Relaxed structures: LiAlO2

A uniaxial stress strained LiAlO2 along [0001]. Positive strain is tensile. Indices refer to the conventional cell of the ordered crystal (R-3m). On the cubic axes of the simpler crystal in which Li and Al aren't told apart, [0001] is of the type <111>. The atoms and the rest of the lattice relaxed, so that the only stress is the imposed one.

LiAlO2 (R-3m), -0.5% uniaxial strain along [0001], relaxed in PBE (VASP):
{"group": "R-3m", "cell": {"a": 2.826, "c": 14.265}, "sites": [["Al", "3b", 0, 0, 0.5], ["Li", "3a", 0, 0, 0], ["O", "6c", 0, 0, 0.2387]]}

LiAlO2 (R-3m), -1% uniaxial strain along [0001], relaxed in PBE (VASP):
{"group": "R-3m", "cell": {"a": 2.827, "c": 14.193}, "sites": [["Al", "3b", 0, 0, 0.5], ["Li", "3a", 0, 0, 0], ["O", "6c", 0, 0, 0.2389]]}

LiAlO2 (R-3m), -1.5% uniaxial strain along [0001], relaxed in PBE (VASP):
{"group": "R-3m", "cell": {"a": 2.828, "c": 14.121}, "sites": [["Al", "3b", 0, 0, 0.5], ["Li", "3a", 0, 0, 0], ["O", "6c", 0, 0, 0.2391]]}

LiAlO2 (R-3m), -1.5% uniaxial strain along [0001], other dimensions held, relaxed in PBE (VASP):
{"group": "R-3m", "cell": {"a": 2.825, "c": 14.121}, "sites": [["Al", "3b", 0, 0, 0.5], ["Li", "3a", 0, 0, 0], ["O", "6c", 0, 0, 0.2391]]}
